Relaxed structures: Fe3CoPd4Ni4

The amount of Mn in Fe3CoPd4Ni4 was varied, by putting it in place of one Fe atom (next to 4 Co, 4 Ni and 4 Pd) in cells of 48 and 24 atoms. In each cell the atoms and the lattice relaxed.

Mn substituting for Fe (next to 4 Co, 4 Ni and 4 Pd) in Fe3CoPd4Ni4 (Pmm2), 8.33% Mn, spin-polarized, relaxed in PBEsol:
{"group": "Fmm2", "cell": {"a": 7.273, "b": 14.519, "c": 22.191}, "sites": [["Co", "16e", 0.2461, 0.1267, 0.5018], ["Fe", "4a", 0, 0, 0.1645], ["Fe", "4a", 0, 0, 0.3336], ["Fe", "4a", 0, 0, 0.5015], ["Fe", "4a", 0, 0, 0.665], ["Fe", "4a", 0, 0, 0.834], ["Fe", "8c", 0, 0.2499, 0.165], ["Fe", "8c", 0, 0.25, 0.502], ["Fe", "8c", 0, 0.25, 0.8334], ["Mn", "4a", 0, 0, 0.0019], ["Ni", "8b", 0.25, 0.25, 0.4208], ["Ni", "8c", 0, 0.1249, 0.7454], ["Ni", "8c", 0, 0.125, 0.2455], ["Ni", "8c", 0, 0.1252, 0.5837], ["Ni", "8c", 0, 0.1256, 0.0838], ["Ni", "8d", 0.2484, 0, 0.4205], ["Ni", "16e", 0.25, 0.1248, 0.1656], ["Pd", "8b", 0.25, 0.25, 0.0842], ["Pd", "8b", 0.25, 0.25, 0.2456], ["Pd", "8c", 0, 0.1254, 0.42], ["Pd", "8c", 0, 0.1254, 0.9205], ["Pd", "8d", 0.2487, 0, 0.5838], ["Pd", "8d", 0.2498, 0, 0.2457], ["Pd", "16e", 0.2496, 0.125, 0.8325]]}

Mn substituting for Fe (next to 4 Co, 4 Ni and 4 Pd) in Fe3CoPd4Ni4 (Pmm2), 16.7% Mn, spin-polarized, relaxed in PBEsol:
24
Lattice="3.6321 -3.6389 0 3.6321 3.6389 0 -3.6321 0 11.0999" pbc="T T T"
Ni 3.632 -1.81 1.769
Pd 1.817 0 1.773
Pd 5.447 0 1.773
Ni 3.632 1.81 1.769
Pd 1.816 -1.819 3.72
Fe 0 0 3.692
Fe 3.632 0 3.694
Pd 1.816 1.819 3.72
Pd 0 -1.82 5.647
Pd 0 1.82 5.647
Ni -1.816 0 5.651
Ni 1.816 0 5.651
Ni 1.816 -1.819 7.422
Fe 0 0 7.435
Fe 3.632 0 7.442
Ni 1.816 1.819 7.422
Pd 0 -1.814 9.232
Ni -1.808 0 9.235
Ni 1.808 0 9.235
Pd 0 1.814 9.232
Co 1.816 -1.819 11.06
Fe 0 0 11.059
Mn 3.632 0 11.057
Co 1.816 1.819 11.06

Mn substituting for Fe (next to 4 Co, 4 Ni and 4 Pd) in Fe3CoPd4Ni4 (Pmm2), 16.7% Mn, spin-polarized, relaxed in r2SCAN:
24
Lattice="3.6624 -3.6831 0 3.6624 3.6831 0 -3.6624 0 11.2019" pbc="T T T"
Ni 3.662 -1.828 1.796
Pd 1.834 0 1.809
Pd 5.49 0 1.809
Ni 3.662 1.828 1.796
Fe 0 0 3.731
Fe 3.662 0 3.735
Pd 1.831 -1.842 3.764
Pd 1.831 1.842 3.764
Pd 0 -1.844 5.707
Ni -1.83 0 5.709
Ni 1.83 0 5.709
Pd 0 1.844 5.707
Ni 1.831 -1.842 7.487
Fe 0 0 7.497
Fe 3.662 0 7.512
Ni 1.831 1.842 7.487
Pd 0 -1.831 9.299
Ni -1.821 0 9.285
Ni 1.821 0 9.285
Pd 0 1.831 9.299
Co 1.831 -1.842 11.164
Fe 0 0 11.16
Mn 3.662 0 11.153
Co 1.831 1.842 11.164
